Y8Ni4AlGa3 (I4/mmm)

This crystal was derived from Sc2NiGa (P4/mmm) by replacing Sc by Y, then replacing 25% of the Ga by Al in an ordered pattern.

VASP relaxed the cell in r2SCAN, with PBE PAW potentials (Al, Ni, Ga_d, Y_sv), a 450 eV cutoff, Gaussian smearing of 0.1 eV. A copy was also relaxed with PBEsol (VASP) and the machine-learned potential SevenNet-l3i5.

Computing times, on virtual CPUs of a shared AMD EPYC server
Method | k-points | One run
r2SCAN (VASP) | 5×5×5 | not given
PBEsol (VASP) | 5×5×5 | not given
SevenNet-l3i5 | n/a | under 1 s on 1 CPU
PBEsol+DMFT (w2dynamics) | 6×6×6 | 16 min on 16 CPUs
One run is the wall time to compute the 16-atom cell from scratch, at fixed geometry with those k-points, plus any analysis of its bands, orbitals and charges, which differs between methods. DMFT's k-points and times are for primitive cells, which can have fewer atoms, and one run covers its bands and all the iterations of its loop.

The properties listed below are for a state with no moment on Ni. The density of states is a broadened average over interpolated bands, and can be 20% or more from the value at the Fermi level itself.

The crystal is tetragonal (I4/mmm). Its primitive cell in extended XYZ format, in Å:
16
Lattice="0 6.9057 0 -6.9057 0 0 3.4528 3.4528 7.0701" pbc="T T T"
Y -0.014 6.891 1.636
Y -3.439 6.891 1.636
Y -0.014 3.467 1.636
Y -3.439 3.467 1.636
Y -0.014 6.891 5.434
Y -3.439 6.891 5.434
Y -0.014 3.467 5.434
Y -3.439 3.467 5.434
Ni -5.179 1.726 0.137
Ni -1.726 1.726 0
Ni -5.179 5.179 0
Ni 1.726 8.632 6.933
Al 1.726 1.726 3.535
Ga -1.726 1.726 3.535
Ga 1.726 5.179 3.535
Ga -1.726 5.179 3.535

Property | Method and value
Formation energy (eV/atom) | r2SCAN gives −0.480, PBEsol gives −0.470, SevenNet-l3i5 gives −0.486
Volume per atom (Å³) | r2SCAN gives 21.07, PBEsol gives 20.35, SevenNet-l3i5 gives 21.35
Density of states within 0.4 eV of E_F (states/eV per atom) | r2SCAN gives 0.59, PBEsol gives 0.64

It has no band gap in r2SCAN, and the states at the Fermi level are mainly Ni d and Y d. Dynamical mean-field theory (PBEsol+DMFT in w2dynamics; U = 8.5 eV and J = 0.93 eV on Ni d) describes the paramagnet at 600 K. Such results depend on U and J. The paramagnet is a Fermi liquid. It has a mass enhancement of 1.1 and no large unscreened d moment.

At 0 K, SevenNet-l3i5 finds it unstable, with imaginary vibration at the zone centre (down to 40i cm⁻¹).